Relaxed structures: Pt2In3

In Pt2In3, one In atom in 18 (6-fold site) was replaced by Na, Hf or Ta. All runs used one cell of 30 atoms, in which the atoms and the lattice relaxed.

Pt2In3 (P-3m1), relaxed in r2SCAN+rVV10:
{"group": "P-3m1", "cell": {"a": 4.542, "c": 5.554}, "sites": [["In", "1a", 0, 0, 0], ["In", "2d", "1/3", "2/3", 0.3499], ["Pt", "2d", "1/3", "2/3", 0.8377]]}

Na substituting for In (6-fold site) in Pt2In3 (P-3m1), 1 in 18, relaxed in r2SCAN:
{"group": "P-31m", "cell": {"a": 7.937, "c": 11.088}, "sites": [["In", "1b", 0, 0, 0.5], ["In", "2c", "1/3", "2/3", 0], ["In", "2d", "1/3", "2/3", 0.5], ["In", "6k", 0, 0.3176, 0.1713], ["In", "6k", 0, 0.3383, 0.6746], ["Na", "1a", 0, 0, 0], ["Pt", "6k", 0, 0.3321, 0.4179], ["Pt", "6k", 0, 0.346, 0.9166]]}

Na substituting for In (6-fold site) in Pt2In3 (P-3m1), 1 in 18, relaxed in PBEsol:
{"group": "P-31m", "cell": {"a": 7.904, "c": 11.015}, "sites": [["In", "1b", 0, 0, 0.5], ["In", "2c", "1/3", "2/3", 0], ["In", "2d", "1/3", "2/3", 0.5], ["In", "6k", 0, 0.3175, 0.1721], ["In", "6k", 0, 0.3386, 0.6753], ["Na", "1a", 0, 0, 0], ["Pt", "6k", 0, 0.332, 0.4195], ["Pt", "6k", 0, 0.3459, 0.9182]]}

Na substituting for In (6-fold site) in Pt2In3 (P-3m1), 1 in 18, relaxed in r2SCAN+rVV10:
{"group": "P-31m", "cell": {"a": 7.897, "c": 11.044}, "sites": [["In", "1b", 0, 0, 0.5], ["In", "2c", "1/3", "2/3", 0], ["In", "2d", "1/3", "2/3", 0.5], ["In", "6k", 0, 0.3179, 0.1718], ["In", "6k", 0, 0.3383, 0.675], ["Na", "1a", 0, 0, 0], ["Pt", "6k", 0, 0.3322, 0.4185], ["Pt", "6k", 0, 0.3453, 0.9173]]}

Hf substituting for In (6-fold site) in Pt2In3 (P-3m1), 1 in 18, relaxed in r2SCAN:
{"group": "P-31m", "cell": {"a": 7.923, "c": 11.135}, "sites": [["Hf", "1a", 0, 0, 0], ["In", "1b", 0, 0, 0.5], ["In", "2c", "1/3", "2/3", 0], ["In", "2d", "1/3", "2/3", 0.5], ["In", "6k", 0, 0.3312, 0.1752], ["In", "6k", 0, 0.3355, 0.6745], ["Pt", "6k", 0, 0.3284, 0.9199], ["Pt", "6k", 0, 0.3324, 0.4182]]}

Hf substituting for In (6-fold site) in Pt2In3 (P-3m1), 1 in 18, relaxed in PBEsol:
{"group": "P-31m", "cell": {"a": 7.887, "c": 11.069}, "sites": [["Hf", "1a", 0, 0, 0], ["In", "1b", 0, 0, 0.5], ["In", "2c", "1/3", "2/3", 0], ["In", "2d", "1/3", "2/3", 0.5], ["In", "6k", 0, 0.3305, 0.176], ["In", "6k", 0, 0.3359, 0.6752], ["Pt", "6k", 0, 0.3286, 0.9213], ["Pt", "6k", 0, 0.3323, 0.4199]]}

Hf substituting for In (6-fold site) in Pt2In3 (P-3m1), 1 in 18, relaxed in r2SCAN+rVV10:
{"group": "P-31m", "cell": {"a": 7.886, "c": 11.089}, "sites": [["Hf", "1a", 0, 0, 0], ["In", "1b", 0, 0, 0.5], ["In", "2c", "1/3", "2/3", 0], ["In", "2d", "1/3", "2/3", 0.5], ["In", "6k", 0, 0.3312, 0.1756], ["In", "6k", 0, 0.3354, 0.6748], ["Pt", "6k", 0, 0.3289, 0.9203], ["Pt", "6k", 0, 0.3324, 0.4189]]}

Ta substituting for In (6-fold site) in Pt2In3 (P-3m1), 1 in 18, relaxed in r2SCAN:
{"group": "P-31m", "cell": {"a": 7.899, "c": 11.147}, "sites": [["In", "1b", 0, 0, 0.5], ["In", "2c", "1/3", "2/3", 0], ["In", "2d", "1/3", "2/3", 0.5], ["In", "6k", 0, 0.3349, 0.6748], ["In", "6k", 0, 0.3356, 0.1751], ["Pt", "6k", 0, 0.3202, 0.9202], ["Pt", "6k", 0, 0.3319, 0.4181], ["Ta", "1a", 0, 0, 0]]}

Ta substituting for In (6-fold site) in Pt2In3 (P-3m1), 1 in 18, relaxed in PBEsol:
{"group": "P-31m", "cell": {"a": 7.868, "c": 11.074}, "sites": [["In", "1b", 0, 0, 0.5], ["In", "2c", "1/3", "2/3", 0], ["In", "2d", "1/3", "2/3", 0.5], ["In", "6k", 0, 0.3346, 0.176], ["In", "6k", 0, 0.3354, 0.6755], ["Pt", "6k", 0, 0.3209, 0.9217], ["Pt", "6k", 0, 0.3318, 0.4198], ["Ta", "1a", 0, 0, 0]]}

Ta substituting for In (6-fold site) in Pt2In3 (P-3m1), 1 in 18, relaxed in r2SCAN+rVV10:
{"group": "P-31m", "cell": {"a": 7.866, "c": 11.094}, "sites": [["In", "1b", 0, 0, 0.5], ["In", "2c", "1/3", "2/3", 0], ["In", "2d", "1/3", "2/3", 0.5], ["In", "6k", 0, 0.335, 0.6751], ["In", "6k", 0, 0.3355, 0.1755], ["Pt", "6k", 0, 0.321, 0.9206], ["Pt", "6k", 0, 0.3319, 0.4188], ["Ta", "1a", 0, 0, 0]]}
